Relaxed structures: TaSe2

In TaSe2, one Se atom in 24 (site 1 of 2) was replaced by Si or I. All runs used one cell of 36 atoms, in which the atoms and the lattice relaxed.

TaSe2 (Cm), relaxed in r2SCAN+D3(BJ):
{"group": "Cm", "cell": {"a": 5.972, "b": 3.447, "c": 6.733, "beta": 107.14}, "sites": [["Se", "2a", 0.0809, 0.5, 0.7419], ["Se", "2a", 0.2523, 0.5, 0.2577], ["Ta", "2a", 0.4999, 0.5, 0.0001]]}

TaSe2 (Cm), relaxed in rVV10:
{"group": "Cm", "cell": {"a": 6.057, "b": 3.496, "c": 6.784, "beta": 107.24}, "sites": [["Se", "2a", 0.0799, 0.5, 0.7384], ["Se", "2a", 0.2534, 0.5, 0.261], ["Ta", "2a", 0.4999, 0.5, 0.0001]]}

TaSe2 (Cm), relaxed in HSE06+D3(BJ):
{"group": "Cm", "cell": {"a": 5.874, "b": 3.39, "c": 6.453, "beta": 107.57}, "sites": [["Se", "2a", 0.077, 0.5, 0.7295], ["Se", "2a", 0.2563, 0.5, 0.27], ["Ta", "2a", 0.4999, 0.5, 0.0002]]}

Si substituting for Se (site 1 of 2) in TaSe2 (Cm), 1 in 24, relaxed in r2SCAN+D3(BJ):
36
Lattice="-1.7302 7.0127 6.4125 6.9383 2.008 -6.4125 -3.4611 8.012 -6.4099" pbc="T T T"
Se 3.418 6.05 -8.089
Se 1.741 9.018 -8.11
Ta 4.945 4.898 -6.392
Ta 3.445 8.034 -6.409
Ta 0.08 8.055 -6.406
Ta -1.482 10.878 -6.396
Ta 1.744 10.937 -6.406
Se 0.019 6.025 -4.758
Se 3.472 12.005 -4.758
Se 1.777 15.011 -4.777
Se 5.203 2.972 -4.737
Se 3.432 6.043 -4.724
Se -1.723 8.967 -4.734
Se 1.75 9.013 -4.706
Se 0.053 12.043 -4.734
Se 1.733 0.942 -1.671
Se 3.523 4.042 -1.671
Se -1.788 7.042 -1.677
Se 1.781 7.04 -1.66
Se -0.004 10.025 -1.693
Se 3.473 9.972 -1.66
Se 5.245 6.995 -1.629
Se -3.467 10.003 -1.648
Se -1.716 13.035 -1.648
Se -0.008 4.014 -1.332
Ta 3.469 6.022 0.005
Ta -0.027 6.295 0.021
Ta 5.199 9.019 0.005
Ta -1.695 9.059 0.005
Ta 1.656 9.067 0.012
Ta -3.386 11.978 0.01
Ta -0.013 11.973 0.005
Si 0.007 4.005 1.115
Se -1.776 7.032 1.689
Se 1.77 7.034 1.676
Se -0.015 10.032 1.706

Si substituting for Se (site 1 of 2) in TaSe2 (Cm), 1 in 24, relaxed in rVV10:
36
Lattice="-1.7553 7.108 6.4589 7.0333 2.0339 -6.4589 -3.5117 8.122 -6.4578" pbc="T T T"
Se 3.468 6.131 -8.171
Se 1.765 9.139 -8.194
Ta 7.028 2.035 -6.454
Ta 3.494 8.14 -6.455
Ta 0.085 8.159 -6.453
Ta 1.773 11.083 -6.453
Ta 5.015 4.965 -6.434
Ta -1.503 11.026 -6.441
Se 0.012 6.101 -4.771
Se 3.52 12.175 -4.771
Se 1.788 15.22 -4.79
Se 5.274 3.014 -4.75
Se 3.479 6.124 -4.733
Se -1.743 9.089 -4.748
Se 1.773 9.134 -4.717
Se 0.053 12.201 -4.748
Se 1.763 0.956 -1.704
Se 3.572 4.09 -1.704
Se -1.812 7.133 -1.712
Se 1.798 7.135 -1.691
Se 5.307 7.094 -1.667
Se -3.515 10.146 -1.684
Se 3.517 10.112 -1.691
Se -0.008 10.162 -1.721
Se -1.748 13.207 -1.684
Se -0.006 4.066 -1.37
Ta 3.515 6.098 0.005
Ta -0.029 6.377 0.025
Ta -1.735 9.17 0.004
Ta 1.674 9.191 0.013
Ta -3.449 12.149 0.008
Ta -0.012 12.154 0.004
Si 0.01 4.057 1.129
Se -1.801 7.128 1.726
Se 1.79 7.128 1.709
Se -0.023 10.171 1.732

Si substituting for Se (site 1 of 2) in TaSe2 (Cm), 1 in 24, relaxed in HSE06+D3(BJ):
36
Lattice="-1.6947 6.8966 6.1414 6.82 1.9806 -6.1414 -3.3935 7.8773 -6.1377" pbc="T T T"
Se 1.718 8.871 -7.853
Se 3.354 5.95 -7.82
Ta 4.852 4.846 -6.116
Ta -3.37 7.885 -6.141
Ta 0.11 7.9 -6.138
Ta 3.381 7.911 -6.136
Ta -1.452 10.702 -6.118
Ta 1.755 10.75 -6.138
Ta 0.029 13.772 -6.141
Se 5.128 2.917 -4.485
Se 0.02 5.927 -4.465
Se -1.665 8.814 -4.461
Se 0.076 11.83 -4.461
Se 3.419 11.814 -4.465
Se 1.769 14.76 -4.524
Se 3.363 5.944 -4.448
Se 1.722 8.869 -4.426
Se 1.725 0.934 -1.681
Se 3.471 3.958 -1.681
Se -1.753 6.935 -1.678
Se -3.403 9.84 -1.682
Se 0 9.864 -1.704
Se -1.681 12.822 -1.682
Se 1.758 6.928 -1.643
Se 5.17 6.879 -1.635
Se 3.422 9.809 -1.643
Se -0.009 3.951 -1.305
Ta -0.049 6.19 0.026
Ta -1.688 8.943 0
Ta 1.599 8.941 0.021
Ta -3.273 11.753 0.004
Ta -0.047 11.786 0
Si 0.012 3.938 1.18
Se -1.744 6.93 1.694
Se 1.76 6.916 1.657
Se -0.019 9.874 1.721

I substituting for Se (site 1 of 2) in TaSe2 (Cm), 1 in 24, relaxed in r2SCAN+D3(BJ):
36
Lattice="-1.7317 6.9863 6.4959 6.9162 1.9934 -6.4959 -3.4603 7.9843 -6.495" pbc="T T T"
Se 3.454 6.008 -8.201
Se 1.746 8.97 -8.186
Ta 5.043 4.912 -6.511
Ta 3.476 7.971 -6.515
Ta 0.003 8.074 -6.506
Ta -1.572 10.885 -6.492
Ta 1.65 10.927 -6.506
Ta 0.016 13.987 -6.503
Ta 1.72 16.939 -6.503
Se 0.016 5.983 -4.896
Se 3.467 11.961 -4.896
Se 5.168 2.957 -4.849
Se 3.426 6.008 -4.824
Se -1.738 8.937 -4.82
Se 1.75 8.967 -4.835
Se 0.032 12.003 -4.82
Se 1.718 14.972 -4.821
Se 1.709 0.979 -1.687
Se 3.463 4.017 -1.687
Se -1.751 6.978 -1.705
Se 1.742 6.995 -1.676
Se 5.169 6.993 -1.683
Se -0.021 9.99 -1.713
Se 3.454 9.96 -1.676
Se -3.459 9.962 -1.616
Se -1.716 12.981 -1.616
Se 0.007 3.987 -1.478
Ta -0.008 6.149 -0.015
Ta -1.663 8.936 -0.018
Ta 1.662 9.018 -0.023
Ta 0.07 11.938 -0.018
Ta -3.503 12 -0.005
Se 1.747 7.019 1.647
Se -1.766 7.001 1.672
Se -0.022 9.99 1.673
I 0.004 3.989 1.861

I substituting for Se (site 1 of 2) in TaSe2 (Cm), 1 in 24, relaxed in rVV10:
36
Lattice="-1.757 7.0859 6.5337 7.015 2.0214 -6.5337 -3.5117 8.099 -6.534" pbc="T T T"
Se 3.498 6.091 -8.271
Se 1.766 9.099 -8.265
Ta 5.111 4.972 -6.557
Ta 3.517 8.089 -6.555
Ta 0.014 8.187 -6.542
Ta -1.602 11.044 -6.539
Ta 1.68 11.073 -6.542
Se 5.238 2.999 -4.85
Se 0.016 6.073 -4.892
Se 3.512 12.128 -4.892
Se 3.476 6.092 -4.835
Se -1.761 9.069 -4.83
Se 1.774 9.095 -4.83
Se 0.03 12.169 -4.83
Se 1.744 15.184 -4.839
Se -0.025 10.133 -1.751
Se 1.738 0.99 -1.719
Se 3.517 4.071 -1.719
Se -1.778 7.082 -1.738
Se 1.768 7.1 -1.716
Se 5.249 7.089 -1.696
Se 3.499 10.098 -1.716
Se -3.513 10.101 -1.648
Se -1.741 13.17 -1.648
Se 0.001 4.047 -1.515
Ta 3.508 6.082 -0.005
Ta -0.002 6.245 -0.023
Ta -1.685 9.076 -0.015
Ta 5.25 9.1 -0.005
Ta 1.674 9.153 -0.022
Ta 0.061 12.1 -0.015
Ta -3.528 12.156 0.002
Se -1.789 7.101 1.699
Se 1.77 7.122 1.683
Se -0.024 10.133 1.716
I 0.001 4.047 1.882
